Relaxed structures: Ti2Ru3Al

In Ti2Ru3Al, every Ti atom was replaced by Mo, Ta or W. Each began in the structure of Ti2Ru3Al, and the atoms and the lattice relaxed within its symmetry.

Ti2Ru3Al (P4/mmm), relaxed in mBEEF (VASP):
{"group": "P4/mmm", "cell": {"a": 3.037, "c": 9.026}, "sites": [["Al", "1b", 0, 0, 0.5], ["Ru", "1c", 0.5, 0.5, 0], ["Ru", "2h", 0.5, 0.5, 0.3359], ["Ti", "2g", 0, 0, 0.1725]]}

Ti2Ru3Al (P4/mmm), relaxed in MS2 (VASP):
{"group": "P4/mmm", "cell": {"a": 3.036, "c": 9.077}, "sites": [["Al", "1b", 0, 0, 0.5], ["Ru", "1c", 0.5, 0.5, 0], ["Ru", "2h", 0.5, 0.5, 0.3344], ["Ti", "2g", 0, 0, 0.1717]]}

Ti2Ru3Al (P4/mmm), relaxed in HSE06 (our DFT code):
{"group": "P4/mmm", "cell": {"a": 3.034, "c": 9.034}, "sites": [["Al", "1b", 0, 0, 0.5], ["Ru", "1c", 0.5, 0.5, 0], ["Ru", "2h", 0.5, 0.5, 0.3346], ["Ti", "2g", 0, 0, 0.1725]]}

Ti2Ru3Al (P4/mmm), relaxed in HSE12s+SOC (our DFT code):
{"group": "P4/mmm", "cell": {"a": 3.028, "c": 9.02}, "sites": [["Al", "1b", 0, 0, 0.5], ["Ru", "1c", 0.5, 0.5, 0], ["Ru", "2h", 0.5, 0.5, 0.3341], ["Ti", "2g", 0, 0, 0.1724]]}

Mo2Ru3Al (P4/mmm), relaxed in PBEsol (our DFT code):
{"group": "P4/mmm", "cell": {"a": 2.867, "c": 10.206}, "sites": [["Al", "1b", 0, 0, 0.5], ["Mo", "2g", 0, 0, 0.1786], ["Ru", "1c", 0.5, 0.5, 0], ["Ru", "2h", 0.5, 0.5, 0.3447]]}

Mo2Ru3Al (P4/mmm), relaxed in mBEEF (VASP):
{"group": "P4/mmm", "cell": {"a": 2.881, "c": 10.062}, "sites": [["Al", "1b", 0, 0, 0.5], ["Mo", "2g", 0, 0, 0.1791], ["Ru", "1c", 0.5, 0.5, 0], ["Ru", "2h", 0.5, 0.5, 0.3457]]}

Mo2Ru3Al (P4/mmm), relaxed in MS2 (VASP):
{"group": "P4/mmm", "cell": {"a": 2.888, "c": 10.103}, "sites": [["Al", "1b", 0, 0, 0.5], ["Mo", "2g", 0, 0, 0.1785], ["Ru", "1c", 0.5, 0.5, 0], ["Ru", "2h", 0.5, 0.5, 0.3454]]}

Mo2Ru3Al (P4/mmm), relaxed in HSE06 (our DFT code):
{"group": "P4/mmm", "cell": {"a": 2.889, "c": 10.015}, "sites": [["Al", "1b", 0, 0, 0.5], ["Mo", "2g", 0, 0, 0.1783], ["Ru", "1c", 0.5, 0.5, 0], ["Ru", "2h", 0.5, 0.5, 0.3454]]}

Mo2Ru3Al (P4/mmm), relaxed in HSE12s+SOC (our DFT code):
{"group": "P4/mmm", "cell": {"a": 2.885, "c": 9.96}, "sites": [["Al", "1b", 0, 0, 0.5], ["Mo", "2g", 0, 0, 0.1784], ["Ru", "1c", 0.5, 0.5, 0], ["Ru", "2h", 0.5, 0.5, 0.3456]]}

Ta2Ru3Al (P4/mmm), relaxed in mBEEF (VASP):
{"group": "P4/mmm", "cell": {"a": 3.088, "c": 9.19}, "sites": [["Al", "1b", 0, 0, 0.5], ["Ru", "1c", 0.5, 0.5, 0], ["Ru", "2h", 0.5, 0.5, 0.3387], ["Ta", "2g", 0, 0, 0.1739]]}

Ta2Ru3Al (P4/mmm), relaxed in MS2 (VASP):
{"group": "P4/mmm", "cell": {"a": 3.096, "c": 9.22}, "sites": [["Al", "1b", 0, 0, 0.5], ["Ru", "1c", 0.5, 0.5, 0], ["Ru", "2h", 0.5, 0.5, 0.3391], ["Ta", "2g", 0, 0, 0.1738]]}

Ta2Ru3Al (P4/mmm), relaxed in HSE06 (our DFT code):
{"group": "P4/mmm", "cell": {"a": 3.101, "c": 9.217}, "sites": [["Al", "1b", 0, 0, 0.5], ["Ru", "1c", 0.5, 0.5, 0], ["Ru", "2h", 0.5, 0.5, 0.339], ["Ta", "2g", 0, 0, 0.1748]]}

Ta2Ru3Al (P4/mmm), relaxed in HSE12s+SOC (our DFT code):
{"group": "P4/mmm", "cell": {"a": 3.094, "c": 9.204}, "sites": [["Al", "1b", 0, 0, 0.5], ["Ru", "1c", 0.5, 0.5, 0], ["Ru", "2h", 0.5, 0.5, 0.339], ["Ta", "2g", 0, 0, 0.175]]}

W2Ru3Al (P4/mmm), held on the lattice of Ti2Ru3Al, relaxed in r2SCAN (our DFT code):
{"group": "P4/mmm", "cell": {"a": 3.046, "c": 9.077}, "sites": [["Al", "1b", 0, 0, 0.5], ["Ru", "1c", 0.5, 0.5, 0], ["Ru", "2h", 0.5, 0.5, 0.3438], ["W", "2g", 0, 0, 0.176]]}
